Ca2Ir2AlSi (P4mm)

This crystal was derived from Ca2Ir2GaSi (P4mm) by replacing Ga by Al.

Method
The geometry is from r2SCAN (our DFT code, 500 eV cutoff) under symmetry constraints. Values from PBEsol (our DFT code) follow a separate relaxation.

Computing times, on virtual CPUs of a shared AMD EPYC server
Method | k-points | One run
r2SCAN (our DFT code) | 9×9×5 | 33 s on 1 CPU
PBEsol (our DFT code) | 9×9×5 | 32 s on 1 CPU
revTPSS (VASP) | 9×9×5 | not given
TM (VASP) | 9×9×5 | not given
HSE06 (our DFT code) | 9×9×5 | 61 s on 6 CPUs
One run is the wall time to compute the 6-atom cell from scratch, at fixed geometry with those k-points, plus any analysis of its bands, orbitals and charges, which differs between methods.

The plasma energy is the unscreened one, from the bands' slopes on the Fermi surface, which was sampled on a fine grid of its own, and not on the k-mesh. It is not the plasmon's energy, which is shifted by transitions between bands. Among metals that have been measured, Drude fits to optical data mostly come within 10% of such values for simple and noble metals. They are up to about 40% lower for transition metals and their compounds, and lower still for strongly correlated ones. The mean over directions is a root mean square. Spin-orbit coupling can matter with Ir: in tests on metals with 5d elements, it lowered the plasma energy by 5% typically and 17% at most. The resistivity is only the part that phonons cause in a perfect, ordered crystal, by the Boltzmann equation with harmonic phonons and no thermal expansion. In tests, half of 74 compounds measured 1.1 to 2 times r2SCAN's value, or 1.2 to 2.1 times PBEsol's, in part from their defects. A quarter measured more, carbides often several times as much, and a few about a third less than was computed. Spin-orbit coupling is left out, and can matter with Ir: in tests with Ta, W, Re, Ir and Pt, leaving it out put the resistivity 4 to 36% low. The mean over directions is the inverse of the mean conductivity, and is near a polycrystal's value.

Structure
data_Ca2Ir2AlSi
_symmetry_space_group_name_H-M 'P4mm'
_symmetry_Int_Tables_number 99
_cell_length_a 4.214
_cell_length_b 4.214
_cell_length_c 7.011
_cell_angle_alpha 90
_cell_angle_beta 90
_cell_angle_gamma 90
loop_
_atom_site_label
_atom_site_fract_x
_atom_site_fract_y
_atom_site_fract_z
Si1 0.5 0.5 0.8476
Ca1 0 0 0.9943
Ca2 0.5 0.5 0.3503
Al1 0 0 0.4932
Ir1 0 0.5 0.6829

Properties
Method | Formation energy (eV/atom) | Volume per atom (Å³) | Resistivity from phonons at 300 K (mean over directions), in μΩ cm | Drude plasma energy (mean over directions), in eV
r2SCAN | −0.809 | 20.75 | 27.9 | 3.21
PBEsol | −0.723 | 20.31 | 25.9 | 3.25

It has no band gap in r2SCAN. It has none in HSE06 either.

Stability
At 0 K, r2SCAN finds no imaginary vibration in a supercell of 108 atoms.